Relaxed structures from a DFT study of interstitial Pd in HfO2 (Pca21)

They can include metastable forms and reference structures, such as a clean host or a free molecule. Learned potentials proposed many of the starting structures, and made any amorphous part.

A periodic cell (Hf32O64Pd, charge +2), relaxed in r2SCAN:
97
Lattice="10.4923 0 0 5.2462 -10.0601 0 5.2462 0 -10.1175" pbc="T T T"
Hf 10.583 -8.881 -10.084
Hf 16.242 -8.797 -10.068
Hf 13.317 -1.194 -10.103
Hf 8.002 -1.322 -10.031
Pd 13.693 -8.692 -9.857
O 14.81 -10.013 -8.955
O 11.92 -5.185 -8.858
O 17.166 -5.215 -8.86
O 14.533 -4.861 -8.854
O 9.303 -4.823 -8.854
O 19.837 -9.887 -8.814
O 12.08 -0.115 -8.825
O 6.672 -0.259 -8.746
O 13.742 -7.293 -8.382
O 11.166 -7.888 -8.291
O 16.507 -7.853 -8.27
O 8.595 -7.194 -8.335
O 5.979 -2.871 -8.325
O 11.233 -2.826 -8.34
O 8.602 -2.211 -8.28
O 13.854 -2.199 -8.312
Hf 10.31 -6.192 -7.576
Hf 15.594 -6.185 -7.582
Hf 7.698 -3.88 -7.564
Hf 12.942 -3.84 -7.561
Hf 5.079 -1.212 -7.563
Hf 18.271 -8.86 -7.509
Hf 10.368 -1.213 -7.531
Hf 12.762 -8.887 -7.362
O 14.272 -9.903 -6.36
O 9.058 -9.903 -6.269
O 6.443 -5.235 -6.331
O 11.698 -5.22 -6.326
O 9.073 -4.854 -6.317
O 14.327 -4.853 -6.339
O 11.682 -0.173 -6.319
O 6.377 -0.175 -6.235
O 14.968 -7.239 -5.867
O 9.747 -7.229 -5.803
O 7.146 -2.86 -5.781
O 12.381 -2.854 -5.795
O 4.512 -2.205 -5.778
O 9.774 -2.181 -5.763
O 7.144 -7.89 -5.73
O 12.332 -7.863 -5.682
Hf 15.871 -8.885 -5.088
Hf 5.407 -3.863 -5.061
Hf 10.587 -8.88 -4.96
Hf 8.04 -6.204 -5.034
Hf 13.29 -6.173 -5.044
Hf 10.646 -3.865 -5.041
Hf 8.023 -1.195 -5.029
Hf 13.274 -1.21 -5.037
O 14.517 -9.864 -3.807
O 6.646 -5.209 -3.801
O 11.896 -5.219 -3.804
O 9.267 -4.841 -3.795
O 14.519 -4.841 -3.81
O 6.646 -0.196 -3.769
O 11.866 -0.213 -3.811
O 9.247 -9.885 -3.737
O 5.93 -7.874 -3.295
O 8.599 -7.22 -3.259
O 13.841 -7.196 -3.278
O 11.197 -2.854 -3.251
O 5.948 -2.839 -3.264
O 3.333 -2.183 -3.253
O 11.198 -7.898 -3.194
O 8.578 -2.153 -3.243
Hf 7.623 -8.898 -2.645
Hf 12.978 -8.898 -2.569
Hf 12.941 -3.866 -2.552
Hf 7.693 -3.828 -2.563
Hf 5.079 -6.191 -2.535
Hf 10.348 -6.196 -2.521
Hf 5.075 -1.201 -2.5
Hf 10.324 -1.165 -2.512
O 8.885 -9.904 -1.266
O 14.298 -9.866 -1.252
O 6.479 -5.169 -1.285
O 11.742 -5.199 -1.278
O 3.865 -4.813 -1.282
O 9.112 -4.75 -1.291
O 6.453 -0.176 -1.252
O 1.136 -0.091 -1.247
O 12.546 -7.837 -0.765
O 7.14 -7.701 -0.825
O 1.902 -2.872 -0.753
O 4.59 -7.172 -0.729
O 9.918 -7.083 -0.688
O 7.165 -2.84 -0.739
O 4.522 -2.175 -0.731
O 9.82 -2.153 -0.702
Hf 13.338 -6.134 -0.002
Hf 8.045 -5.975 -0.047
Hf 10.68 -3.858 -0.004
Hf 5.425 -3.829 -0.008

A periodic cell (Hf32O64Pd, charge +4), relaxed in r2SCAN:
97
Lattice="10.4923 0 0 5.2462 -10.0601 0 5.2462 0 -10.1175" pbc="T T T"
Hf 10.667 -8.881 -10.076
Hf 10.679 -3.815 -10.115
Hf 8.043 -1.402 -10.108
Hf 13.458 -1.228 -10.053
Hf 16.542 -8.837 -9.938
Pd 13.876 -8.701 -9.907
O 15.089 -10.013 -9.021
O 12.52 -9.829 -9.001
O 15.084 -0.157 -8.902
O 17.786 -9.935 -8.821
O 11.892 -5.173 -8.822
O 17.167 -5.195 -8.836
O 14.524 -4.868 -8.845
O 9.295 -4.799 -8.834
O 13.791 -7.294 -8.488
O 6.057 -2.772 -8.452
O 8.636 -7.239 -8.44
O 11.248 -2.77 -8.365
O 13.873 -2.27 -8.262
O 8.593 -2.185 -8.313
O 11.217 -7.843 -8.246
O 16.563 -7.789 -8.179
Hf 10.272 -6.199 -7.586
Hf 15.58 -6.156 -7.57
Hf 7.694 -3.869 -7.573
Hf 12.898 -3.849 -7.529
Hf 10.311 -1.263 -7.462
Hf 5.072 -1.381 -7.396
Hf 18.316 -8.663 -7.265
Hf 12.88 -8.66 -7.201
O 14.231 -9.959 -6.364
O 6.384 -0.106 -6.373
O 9.014 -10.001 -6.275
O 6.408 -5.23 -6.298
O 11.641 -5.241 -6.296
O 9.022 -4.882 -6.288
O 14.302 -4.874 -6.312
O 11.621 -0.121 -6.345
O 9.498 -7.403 -5.965
O 14.713 -7.386 -6.035
O 6.995 -2.789 -5.89
O 12.288 -2.85 -5.809
O 9.676 -2.246 -5.78
O 4.413 -2.273 -5.668
O 12.165 -7.789 -5.585
O 17.467 -7.817 -5.607
Hf 15.777 -8.908 -5.077
Hf 7.96 -1.216 -5.051
Hf 10.519 -8.935 -4.995
Hf 7.996 -6.168 -4.967
Hf 13.244 -6.15 -4.997
Hf 5.383 -3.899 -4.991
Hf 10.597 -3.893 -5.018
Hf 13.192 -1.24 -5.006
O 9.176 -9.903 -3.752
O 14.441 -9.892 -3.819
O 11.839 -5.255 -3.769
O 6.62 -5.204 -3.756
O 9.256 -4.891 -3.767
O 14.471 -4.857 -3.789
O 6.567 -0.231 -3.825
O 11.786 -0.221 -3.837
O 8.58 -7.247 -3.253
O 13.844 -7.233 -3.323
O 11.185 -2.859 -3.281
O 8.546 -2.19 -3.298
O 11.135 -7.957 -3.204
O 5.884 -7.907 -3.237
O 5.941 -2.854 -3.231
O 3.293 -2.18 -3.205
Hf 7.585 -8.937 -2.67
Hf 12.949 -8.926 -2.588
Hf 10.337 -6.256 -2.524
Hf 5.049 -6.217 -2.5
Hf 12.906 -3.874 -2.548
Hf 7.695 -3.82 -2.503
Hf 5.077 -1.186 -2.507
Hf 10.291 -1.17 -2.529
O 8.876 -9.933 -1.294
O 6.46 -5.19 -1.252
O 9.107 -4.878 -1.278
O 3.847 -4.811 -1.28
O 1.144 -0.148 -1.268
O 14.32 -9.857 -1.245
O 11.682 -5.263 -1.249
O 6.501 -0.211 -1.24
O 12.574 -7.761 -0.884
O 7.232 -7.762 -0.781
O 12.385 -2.935 -0.772
O 9.799 -2.252 -0.814
O 4.528 -2.184 -0.75
O 4.632 -7.157 -0.706
O 7.204 -2.874 -0.691
O 9.867 -7.339 -0.586
Hf 13.352 -6.115 -0.012
Hf 7.979 -5.955 -0.005
Hf 10.67 -3.89 -0.02

A periodic cell (Hf32O64Pd), relaxed in r2SCAN:
97
Lattice="10.4923 0 0 5.2462 -10.0601 0 5.2462 0 -10.1175" pbc="T T T"
Hf 10.685 -8.871 -10.087
Hf 8.073 -1.161 -10.069
Pd 13.711 -8.167 -9.401
O 19.819 -9.876 -8.853
O 11.911 -5.227 -8.92
O 17.165 -5.219 -8.88
O 14.512 -4.93 -8.913
O 9.292 -4.836 -8.884
O 12.019 -0.167 -8.856
O 9.498 -0.032 -8.946
O 6.664 -0.257 -8.764
O 16.434 -7.893 -8.293
O 8.567 -7.184 -8.312
O 5.941 -2.903 -8.29
O 11.224 -2.876 -8.338
O 8.592 -2.217 -8.292
O 13.849 -2.207 -8.323
O 11.149 -7.897 -8.249
Hf 18.224 -8.883 -7.579
Hf 10.312 -6.183 -7.606
Hf 7.705 -3.872 -7.601
Hf 12.965 -3.889 -7.612
Hf 5.077 -1.194 -7.585
Hf 10.37 -1.229 -7.558
O 13.762 -7.114 -7.521
Hf 15.588 -6.211 -7.533
Hf 12.769 -8.886 -7.275
O 11.732 -5.233 -6.365
O 9.101 -4.842 -6.356
O 9.055 -9.89 -6.322
O 14.307 -9.889 -6.324
O 6.487 -5.222 -6.342
O 14.387 -4.762 -6.337
O 11.703 -0.195 -6.324
O 6.367 -0.201 -6.22
O 7.195 -7.906 -5.774
O 9.798 -7.196 -5.792
O 7.176 -2.861 -5.773
O 12.403 -2.861 -5.828
O 4.537 -2.169 -5.768
O 9.788 -2.186 -5.751
O 12.36 -7.944 -5.497
O 15.185 -7.1 -5.539
Hf 8.049 -6.198 -5.082
Hf 13.347 -6.203 -5.111
Hf 5.419 -3.858 -5.076
Hf 10.687 -3.875 -5.071
Hf 13.284 -1.201 -5.069
Hf 10.579 -8.874 -4.954
Hf 15.935 -8.891 -5.041
Hf 8.047 -1.193 -5.024
O 9.248 -9.899 -3.785
O 14.542 -9.868 -3.793
O 6.664 -5.221 -3.83
O 11.926 -5.229 -3.837
O 9.276 -4.83 -3.847
O 14.528 -4.838 -3.812
O 6.657 -0.203 -3.764
O 11.909 -0.205 -3.787
O 8.604 -7.208 -3.302
O 11.21 -2.862 -3.26
O 5.964 -2.841 -3.277
O 3.339 -2.187 -3.267
O 5.962 -7.92 -3.248
O 13.808 -7.18 -3.212
O 8.604 -2.133 -3.228
O 11.161 -7.942 -3.139
Hf 7.707 -8.883 -2.558
Hf 5.069 -6.232 -2.568
Hf 10.356 -6.188 -2.565
Hf 7.688 -3.806 -2.611
Hf 12.974 -8.895 -2.547
Hf 12.962 -3.865 -2.543
Hf 5.075 -1.169 -2.528
Hf 10.367 -1.158 -2.509
O 6.437 -5.135 -1.358
O 9.14 -4.719 -1.372
O 9.111 -9.866 -1.297
O 14.369 -9.855 -1.268
O 11.736 -5.21 -1.295
O 3.848 -4.843 -1.288
O 6.514 -0.238 -1.267
O 1.258 -0.143 -1.226
O 7.092 -7.728 -0.897
O 9.85 -7.112 -0.785
O 4.546 -2.184 -0.763
O 12.477 -7.903 -0.717
O 4.568 -7.184 -0.703
O 1.944 -2.853 -0.715
O 7.205 -2.88 -0.72
O 9.846 -2.143 -0.703
Hf 7.987 -5.932 -0.207
Hf 10.797 -8.903 -0.03
Hf 13.306 -6.19 -0.018
Hf 10.713 -3.852 -0.007
Hf 5.398 -3.828 -0.031
Hf 8.086 -1.181 -0.008

A periodic cell (Hf32O64Pd, charge -2), relaxed in r2SCAN:
97
Lattice="10.4923 0 0 5.2462 -10.0601 0 5.2462 0 -10.1175" pbc="T T T"
Hf 15.89 -8.904 -10.104
Hf 18.546 -6.221 -10.102
Hf 15.883 -3.901 -10.085
Hf 10.69 -3.836 -10.098
Hf 8.044 -1.192 -10.109
Hf 13.087 -6.299 -10.002
O 11.085 -6.955 -9.35
O 19.74 -9.89 -8.929
O 17.154 -5.242 -8.855
O 9.243 -4.754 -8.872
O 6.71 -0.217 -8.869
O 14.552 -9.901 -8.835
O 12.029 -4.93 -8.813
O 14.561 -4.889 -8.818
O 11.911 -0.203 -8.837
O 16.411 -7.927 -8.269
O 8.53 -7.164 -8.289
O 5.961 -2.865 -8.284
O 11.216 -2.801 -8.269
O 8.575 -2.161 -8.26
O 13.869 -2.159 -8.328
O 13.712 -7.237 -8.224
Pd 10.588 -8.368 -7.722
Hf 18.18 -8.916 -7.571
Hf 15.581 -6.219 -7.583
Hf 10.381 -5.981 -7.582
Hf 7.683 -3.846 -7.585
Hf 10.339 -1.182 -7.555
Hf 5.115 -1.112 -7.552
Hf 13.034 -8.989 -7.46
Hf 13.054 -3.777 -7.525
O 8.988 -10.023 -6.303
O 6.482 -5.265 -6.339
O 11.768 -5.217 -6.297
O 14.375 -4.868 -6.31
O 9.116 -4.795 -6.317
O 11.697 -0.199 -6.314
O 14.381 -9.938 -6.247
O 6.583 -0.449 -6.197
O 7.215 -7.921 -5.763
O 15.076 -7.227 -5.794
O 4.543 -2.255 -5.79
O 7.225 -2.963 -5.711
O 12.421 -2.883 -5.727
O 9.831 -2.203 -5.718
O 12.573 -8.012 -5.581
O 9.844 -7.085 -5.6
Hf 10.748 -8.904 -5.103
Hf 13.301 -6.22 -5.062
Hf 5.462 -3.888 -5.053
Hf 15.929 -8.912 -5.042
Hf 8.085 -6.224 -5.048
Hf 10.681 -3.892 -5.005
Hf 8.073 -1.238 -4.98
Hf 13.302 -1.234 -5.006
O 9.339 -9.913 -3.811
O 14.576 -9.901 -3.763
O 6.675 -5.251 -3.786
O 11.929 -5.234 -3.774
O 14.544 -4.845 -3.795
O 11.923 -0.232 -3.806
O 9.291 -4.853 -3.75
O 6.721 -0.182 -3.718
O 5.977 -7.913 -3.286
O 13.829 -7.195 -3.339
O 5.97 -2.868 -3.252
O 11.211 -7.893 -3.159
O 8.575 -7.225 -3.238
O 11.226 -2.887 -3.219
O 3.354 -2.198 -3.194
O 8.598 -2.231 -3.197
Hf 7.751 -8.942 -2.59
Hf 5.063 -6.229 -2.57
Hf 12.987 -8.824 -2.481
Hf 10.279 -6.253 -2.46
Hf 7.704 -3.917 -2.491
Hf 12.955 -3.888 -2.496
Hf 5.129 -1.172 -2.516
Hf 10.327 -1.212 -2.505
O 14.313 -9.966 -1.292
O 9.096 -9.903 -1.272
O 6.401 -5.233 -1.26
O 3.84 -4.897 -1.26
O 1.237 -0.25 -1.296
O 11.688 -5.239 -1.248
O 9.018 -4.888 -1.213
O 6.458 -0.191 -1.227
O 14.78 -7.426 -1.062
O 7.216 -7.978 -0.881
O 12.349 -7.886 -0.663
O 1.939 -2.901 -0.682
O 7.153 -2.851 -0.744
O 4.561 -2.179 -0.698
O 9.797 -2.221 -0.708
O 9.729 -7.226 -0.646
Hf 5.436 -8.83 -0.15
Hf 8.041 -1.179 -0.001

A periodic cell (Hf32O64Pd, charge -4), relaxed in r2SCAN:
97
Lattice="10.4923 0 0 5.2462 -10.0601 0 5.2462 0 -10.1175" pbc="T T T"
Hf 15.946 -8.853 -10.083
Hf 8.058 -1.139 -10.068
Hf 10.732 -3.793 -10.044
Hf 10.776 -8.861 -9.94
Pd 13.402 -8.196 -9.845
O 9.567 -0.174 -9.004
O 19.811 -9.868 -8.865
O 17.121 -5.253 -8.888
O 14.525 -5.015 -8.896
O 9.218 -4.818 -8.864
O 11.683 -5.526 -8.815
O 6.59 -0.417 -8.753
O 12.032 -0.174 -8.85
O 8.497 -7.175 -8.259
O 5.897 -2.972 -8.27
O 11.215 -2.896 -8.271
O 8.567 -2.23 -8.261
O 13.852 -2.201 -8.338
O 16.356 -7.945 -8.22
O 11 -8.052 -7.973
Hf 12.929 -3.974 -7.737
Hf 18.241 -8.914 -7.58
Hf 7.687 -3.892 -7.617
Hf 5.07 -1.219 -7.581
Hf 10.246 -6.201 -7.548
Hf 15.544 -6.227 -7.507
Hf 10.385 -1.236 -7.544
Hf 12.845 -8.782 -7.433
O 13.627 -6.912 -7.284
O 14.348 -9.866 -6.397
O 9.092 -9.898 -6.332
O 6.497 -5.261 -6.347
O 11.711 -5.215 -6.325
O 9.088 -4.841 -6.34
O 14.421 -4.718 -6.34
O 6.448 -0.212 -6.256
O 11.753 -0.225 -6.338
O 7.233 -7.938 -5.788
O 7.194 -2.883 -5.787
O 12.406 -2.843 -5.809
O 4.571 -2.171 -5.761
O 9.792 -2.18 -5.753
O 9.818 -7.19 -5.716
O 15.237 -7.115 -5.548
O 12.426 -7.999 -5.426
Hf 15.935 -8.925 -5.111
Hf 8.059 -6.216 -5.074
Hf 13.386 -6.232 -5.143
Hf 5.413 -3.901 -5.087
Hf 10.726 -3.855 -5.055
Hf 8.04 -1.161 -5.091
Hf 13.331 -1.234 -5.053
Hf 10.644 -8.901 -4.991
O 9.304 -4.848 -3.854
O 9.315 -9.935 -3.8
O 14.549 -9.88 -3.85
O 6.703 -5.255 -3.811
O 11.957 -5.239 -3.821
O 14.576 -4.874 -3.804
O 6.693 -0.224 -3.75
O 11.926 -0.242 -3.799
O 16.414 -7.996 -3.396
O 8.65 -7.255 -3.365
O 5.948 -2.831 -3.394
O 3.347 -2.218 -3.261
O 8.645 -2.141 -3.32
O 11.174 -7.917 -3.154
O 11.223 -2.869 -3.236
O 13.873 -7.204 -3.139
Hf 7.669 -3.751 -2.655
Hf 7.67 -8.848 -2.585
Hf 10.333 -6.195 -2.563
Hf 12.946 -8.872 -2.53
Hf 13.01 -3.912 -2.532
Hf 5.126 -1.213 -2.47
Hf 10.348 -1.147 -2.533
Hf 5.194 -6.35 -2.421
O 6.899 -7.29 -1.408
O 6.383 -4.916 -1.37
O 9.111 -4.657 -1.38
O 9.05 -9.909 -1.349
O 14.295 -9.906 -1.32
O 11.703 -5.204 -1.295
O 3.819 -4.928 -1.289
O 6.41 -0.085 -1.254
O 1.199 -0.074 -1.246
O 7.072 -2.54 -1.064
O 9.856 -7.124 -0.789
O 4.496 -2.225 -0.767
O 12.451 -7.876 -0.672
O 1.913 -2.858 -0.703
O 9.834 -2.139 -0.712
O 4.56 -7.222 -0.55
Hf 7.86 -5.76 -0.132
Hf 13.287 -6.178 -0.002
Hf 10.677 -3.858 -0.017
Hf 8.073 -1.166 -0.023

A periodic cell (Hf32O64Pd, charge -3, atomic moments summing to 0.8 μB), relaxed in r2SCAN:
97
Lattice="10.4923 0 0 5.2462 -10.0601 0 5.2462 0 -10.1175" pbc="T T T"
Hf 16.012 -8.848 -10.101
Hf 8.036 -1.116 -10.063
Hf 10.882 -8.833 -9.985
Pd 13.605 -8.334 -9.497
O 9.611 -0.195 -9.07
O 19.844 -9.869 -8.891
O 11.856 -5.266 -8.918
O 17.118 -5.237 -8.918
O 14.454 -4.9 -8.914
O 9.253 -4.806 -8.881
O 12.064 -0.149 -8.868
O 6.597 -0.395 -8.735
O 11.229 -2.893 -8.353
O 8.525 -7.133 -8.266
O 5.897 -2.945 -8.292
O 8.568 -2.24 -8.272
O 13.832 -2.208 -8.309
O 16.452 -7.932 -8.224
O 11.035 -7.942 -8.061
Hf 18.269 -8.884 -7.607
Hf 15.41 -6.291 -7.566
Hf 10.29 -6.138 -7.593
Hf 7.646 -3.898 -7.62
Hf 12.957 -3.932 -7.611
Hf 10.377 -1.257 -7.586
Hf 5.076 -1.194 -7.59
Hf 12.778 -8.707 -7.262
O 13.451 -6.763 -7.145
O 14.318 -9.873 -6.419
O 6.443 -5.263 -6.371
O 9.058 -4.835 -6.362
O 11.74 -0.235 -6.372
O 9.086 -9.89 -6.343
O 11.651 -5.143 -6.344
O 14.403 -4.677 -6.296
O 6.401 -0.163 -6.232
O 7.241 -7.957 -5.785
O 9.831 -7.16 -5.767
O 7.167 -2.87 -5.786
O 12.395 -2.846 -5.829
O 9.778 -2.167 -5.757
O 4.572 -2.155 -5.739
O 15.207 -7.155 -5.604
O 12.416 -7.996 -5.303
Hf 15.938 -8.94 -5.136
Hf 8.026 -6.213 -5.116
Hf 13.387 -6.209 -5.084
Hf 5.424 -3.892 -5.056
Hf 8.02 -1.162 -5.085
Hf 13.308 -1.215 -5.095
Hf 10.589 -8.864 -4.96
Hf 10.667 -3.84 -5.048
O 14.525 -9.884 -3.872
O 9.272 -4.829 -3.86
O 9.253 -9.919 -3.824
O 6.709 -5.242 -3.813
O 11.947 -5.223 -3.841
O 14.588 -4.891 -3.78
O 6.64 -0.237 -3.764
O 11.901 -0.25 -3.83
O 16.421 -7.986 -3.413
O 8.631 -7.251 -3.396
O 5.963 -2.846 -3.275
O 3.332 -2.213 -3.297
O 8.594 -2.143 -3.276
O 11.202 -2.871 -3.243
O 11.142 -7.96 -3.11
O 13.871 -7.198 -3.12
Hf 7.677 -8.885 -2.62
Hf 12.957 -8.899 -2.567
Hf 10.338 -6.187 -2.6
Hf 7.685 -3.802 -2.593
Hf 12.99 -3.888 -2.533
Hf 5.066 -1.164 -2.527
Hf 10.336 -1.144 -2.534
Hf 5.197 -6.378 -2.424
O 9.075 -9.861 -1.366
O 9.133 -4.737 -1.376
O 14.316 -9.898 -1.347
O 6.908 -7.461 -1.313
O 11.727 -5.219 -1.317
O 6.411 -5.028 -1.337
O 3.835 -4.876 -1.27
O 6.465 -0.211 -1.261
O 1.231 -0.127 -1.274
O 9.83 -7.115 -0.877
O 4.497 -2.218 -0.818
O 12.471 -7.896 -0.706
O 1.923 -2.862 -0.721
O 7.189 -2.819 -0.728
O 9.834 -2.152 -0.728
O 4.576 -7.186 -0.557
Hf 7.987 -6.029 -0.181
Hf 13.29 -6.192 -0.011
Hf 10.693 -3.865 -0.028
Hf 5.376 -3.817 -0.04
Hf 8.09 -1.142 -0.025

A periodic cell (Hf32O64Pd, charge -1, atomic moments summing to 0.9 μB), relaxed in r2SCAN:
97
Lattice="10.4923 0 0 5.2462 -10.0601 0 5.2462 0 -10.1175" pbc="T T T"
Hf 10.701 -8.879 -10.089
Hf 8.072 -1.179 -10.067
Pd 13.694 -8.28 -9.425
O 9.554 -0.12 -9.002
O 19.83 -9.873 -8.858
O 11.902 -5.233 -8.926
O 17.156 -5.221 -8.906
O 14.501 -4.928 -8.908
O 9.289 -4.829 -8.89
O 12.046 -0.154 -8.852
O 6.66 -0.263 -8.778
O 11.234 -2.875 -8.357
O 8.562 -7.172 -8.303
O 5.937 -2.902 -8.303
O 8.586 -2.23 -8.283
O 13.853 -2.203 -8.314
O 11.142 -7.893 -8.246
O 16.431 -7.9 -8.243
Hf 18.24 -8.878 -7.577
Hf 10.315 -6.164 -7.612
Hf 7.685 -3.888 -7.615
Hf 12.968 -3.903 -7.614
Hf 5.099 -1.184 -7.59
Hf 10.386 -1.241 -7.564
Hf 15.501 -6.239 -7.52
Hf 12.785 -8.768 -7.245
O 13.563 -6.855 -7.21
O 14.325 -9.857 -6.355
O 6.466 -5.236 -6.368
O 11.687 -5.176 -6.364
O 9.082 -4.841 -6.363
O 9.075 -9.883 -6.329
O 14.41 -4.678 -6.314
O 11.72 -0.201 -6.333
O 6.394 -0.174 -6.239
O 7.224 -7.929 -5.758
O 9.82 -7.189 -5.794
O 7.174 -2.858 -5.784
O 12.398 -2.844 -5.832
O 9.782 -2.17 -5.754
O 4.567 -2.135 -5.751
O 15.232 -7.101 -5.517
O 12.371 -7.978 -5.376
Hf 15.948 -8.904 -5.051
Hf 8.044 -6.202 -5.095
Hf 13.36 -6.209 -5.139
Hf 5.426 -3.855 -5.078
Hf 10.675 -3.858 -5.066
Hf 8.041 -1.169 -5.054
Hf 13.296 -1.202 -5.079
Hf 10.578 -8.88 -4.954
O 11.927 -5.228 -3.853
O 9.272 -4.83 -3.855
O 9.246 -9.906 -3.791
O 14.534 -9.871 -3.811
O 6.675 -5.223 -3.841
O 14.543 -4.854 -3.809
O 6.646 -0.226 -3.764
O 11.907 -0.22 -3.795
O 5.958 -7.941 -3.258
O 8.606 -7.215 -3.32
O 5.965 -2.855 -3.265
O 11.209 -2.866 -3.255
O 3.34 -2.2 -3.283
O 13.815 -7.184 -3.186
O 8.6 -2.139 -3.249
O 11.143 -7.964 -3.108
Hf 7.705 -8.891 -2.568
Hf 12.962 -8.897 -2.552
Hf 5.081 -6.252 -2.564
Hf 10.356 -6.19 -2.578
Hf 12.97 -3.879 -2.554
Hf 7.695 -3.814 -2.608
Hf 5.074 -1.175 -2.524
Hf 10.357 -1.161 -2.517
O 6.442 -5.137 -1.363
O 9.155 -4.725 -1.372
O 9.097 -9.889 -1.318
O 14.365 -9.86 -1.277
O 11.745 -5.217 -1.312
O 3.851 -4.853 -1.293
O 6.504 -0.237 -1.261
O 1.252 -0.15 -1.238
O 7.074 -7.713 -0.943
O 9.86 -7.11 -0.81
O 4.538 -2.213 -0.783
O 12.483 -7.903 -0.706
O 4.572 -7.187 -0.687
O 1.942 -2.868 -0.724
O 7.21 -2.874 -0.727
O 9.844 -2.146 -0.71
Hf 8.01 -5.971 -0.197
Hf 10.798 -8.885 -0.004
Hf 13.308 -6.191 -0.022
Hf 10.712 -3.865 -0.018
Hf 5.41 -3.843 -0.045
Hf 8.085 -1.179 -0.005

A periodic cell (Hf32O64Pd, charge +1, atomic moments summing to 1 μB), relaxed in r2SCAN:
97
Lattice="10.4923 0 0 5.2462 -10.0601 0 5.2462 0 -10.1175" pbc="T T T"
Hf 10.614 -8.876 -10.097
Hf 16.164 -8.852 -10.075
Hf 13.321 -1.185 -10.109
Hf 8.043 -1.276 -10.047
Pd 13.628 -8.628 -9.822
O 11.905 -5.192 -8.857
O 17.149 -5.225 -8.857
O 9.29 -4.835 -8.856
O 14.523 -4.826 -8.862
O 9.538 -0.018 -8.947
O 19.834 -9.877 -8.835
O 12.063 -0.131 -8.835
O 6.665 -0.274 -8.745
O 11.169 -7.883 -8.296
O 16.475 -7.875 -8.28
O 8.582 -7.191 -8.321
O 5.964 -2.882 -8.311
O 11.232 -2.841 -8.334
O 8.599 -2.232 -8.285
O 13.847 -2.183 -8.305
O 13.759 -7.171 -8.227
Hf 10.309 -6.186 -7.578
Hf 15.569 -6.193 -7.586
Hf 7.689 -3.883 -7.57
Hf 12.949 -3.843 -7.57
Hf 5.085 -1.2 -7.573
Hf 18.254 -8.865 -7.535
Hf 10.368 -1.226 -7.532
Hf 12.791 -8.872 -7.382
O 14.284 -9.896 -6.357
O 9.066 -9.895 -6.302
O 6.446 -5.233 -6.319
O 11.703 -5.218 -6.325
O 9.076 -4.849 -6.319
O 14.331 -4.835 -6.327
O 11.692 -0.18 -6.322
O 6.391 -0.167 -6.243
O 9.761 -7.218 -5.801
O 15.003 -7.217 -5.81
O 7.151 -2.857 -5.779
O 12.383 -2.852 -5.799
O 4.525 -2.195 -5.778
O 7.16 -7.894 -5.747
O 12.351 -7.862 -5.679
O 9.774 -2.181 -5.748
Hf 15.886 -8.886 -5.087
Hf 5.413 -3.86 -5.051
Hf 13.283 -1.199 -5.055
Hf 10.601 -8.873 -4.979
Hf 8.038 -6.204 -5.041
Hf 13.304 -6.174 -5.041
Hf 10.655 -3.867 -5.039
Hf 8.026 -1.187 -5.033
O 9.251 -9.884 -3.788
O 14.523 -9.866 -3.808
O 6.661 -5.216 -3.79
O 11.908 -5.215 -3.799
O 14.538 -4.854 -3.796
O 9.274 -4.841 -3.794
O 6.649 -0.189 -3.771
O 11.88 -0.214 -3.806
O 5.933 -7.886 -3.313
O 8.604 -7.224 -3.269
O 13.835 -7.197 -3.258
O 5.955 -2.842 -3.263
O 3.337 -2.193 -3.276
O 11.193 -7.899 -3.196
O 11.199 -2.857 -3.245
O 8.581 -2.148 -3.236
Hf 7.645 -8.902 -2.619
Hf 12.972 -8.894 -2.555
Hf 7.688 -3.823 -2.551
Hf 5.093 -6.213 -2.518
Hf 10.339 -6.198 -2.517
Hf 12.952 -3.862 -2.539
Hf 5.065 -1.178 -2.513
Hf 10.334 -1.163 -2.517
O 8.98 -9.944 -1.328
O 14.321 -9.861 -1.261
O 11.729 -5.201 -1.274
O 6.458 -5.143 -1.279
O 3.848 -4.832 -1.274
O 9.098 -4.769 -1.287
O 6.476 -0.199 -1.256
O 1.173 -0.109 -1.246
O 7.053 -7.655 -0.911
O 12.499 -7.86 -0.75
O 4.529 -2.199 -0.753
O 4.545 -7.186 -0.719
O 9.893 -7.097 -0.69
O 1.915 -2.863 -0.741
O 7.176 -2.843 -0.721
O 9.823 -2.152 -0.708
Hf 13.311 -6.158 -0.002
Hf 8.028 -6.002 -0.036
Hf 10.681 -3.85 -0.002
Hf 5.414 -3.832 -0.004
